Relaxed structures: Ti2STe3

Sheets with different numbers of (001) layers were taken from layered Ti2STe3, stacked as in the bulk. Indices refer to the conventional cell of the ordered crystal (Pm). Each sheet stands free in vacuum, and its atoms and in-plane lattice relaxed.

A sheet of Ti2STe3 (Pm), 1 layer, relaxed in r2SCAN+D3(BJ):
6
Lattice="3.6586 0 0 0 6.3683 0 0 0 16.5666" pbc="T T F"
Te 0 4.434 6.547
Te 1.829 1.289 6.616
Ti 0 0.132 8.392
Ti 1.829 3.462 8.382
S 1.829 5.522 9.603
Te 0 2.314 10.091

A sheet of Ti2STe3 (Pm), 1 layer, relaxed in rVV10:
6
Lattice="3.6926 0 0 0 6.4288 0 0 0 16.5666" pbc="T T F"
Te 0 4.475 6.514
Te 1.846 1.303 6.588
Ti 0 0.129 8.402
Ti 1.846 3.499 8.388
S 1.846 5.575 9.619
Te 0 2.334 10.12

A sheet of Ti2STe3 (Pm), 1 layer, relaxed in r2SCAN+rVV10:
6
Lattice="3.6607 0 0 0 6.3724 0 0 0 16.5666" pbc="T T F"
Te 0 4.437 6.548
Te 1.83 1.29 6.618
Ti 0 0.131 8.392
Ti 1.83 3.465 8.381
S 1.83 5.525 9.604
Te 0 2.315 10.087

A sheet of Ti2STe3 (Pm), 2 layers, relaxed in r2SCAN+D3(BJ):
12
Lattice="3.6628 0 0 0 6.3668 0 0 0 23.1443" pbc="T T F"
Te 0 4.46 6.533
Te 1.831 1.308 6.616
Ti 0 0.144 8.388
Ti 1.831 3.494 8.372
S 1.831 5.541 9.616
Te 0 2.34 10.046
Te 0 4.556 13.127
Te 1.831 1.376 13.224
Ti 1.831 3.566 14.943
Ti 0 0.232 14.996
S 1.831 5.617 16.197
Te 0 2.428 16.669

A sheet of Ti2STe3 (Pm), 2 layers, relaxed in rVV10:
12
Lattice="3.7018 0 0 0 6.4388 0 0 0 23.1443" pbc="T T F"
Te 0 4.508 6.483
Te 1.851 1.325 6.572
Ti 0 0.138 8.379
Ti 1.851 3.54 8.363
S 1.851 5.603 9.619
Te 0 2.365 10.056
Te 0 4.612 13.108
Te 1.851 1.391 13.216
Ti 0 0.231 15.029
Ti 1.851 3.61 14.96
S 1.851 5.68 16.23
Te 0 2.457 16.711

A sheet of Ti2STe3 (Pm), 2 layers, relaxed in r2SCAN+rVV10:
12
Lattice="3.6673 0 0 0 6.3759 0 0 0 23.1443" pbc="T T F"
Te 0 4.468 6.516
Te 1.834 1.312 6.598
Ti 0 0.147 8.369
Ti 1.834 3.501 8.354
S 1.834 5.551 9.598
Te 0 2.345 10.031
Te 0 4.56 13.144
Te 1.834 1.377 13.24
Ti 0 0.231 15.015
Ti 1.834 3.569 14.962
S 1.834 5.623 16.215
Te 0 2.43 16.684
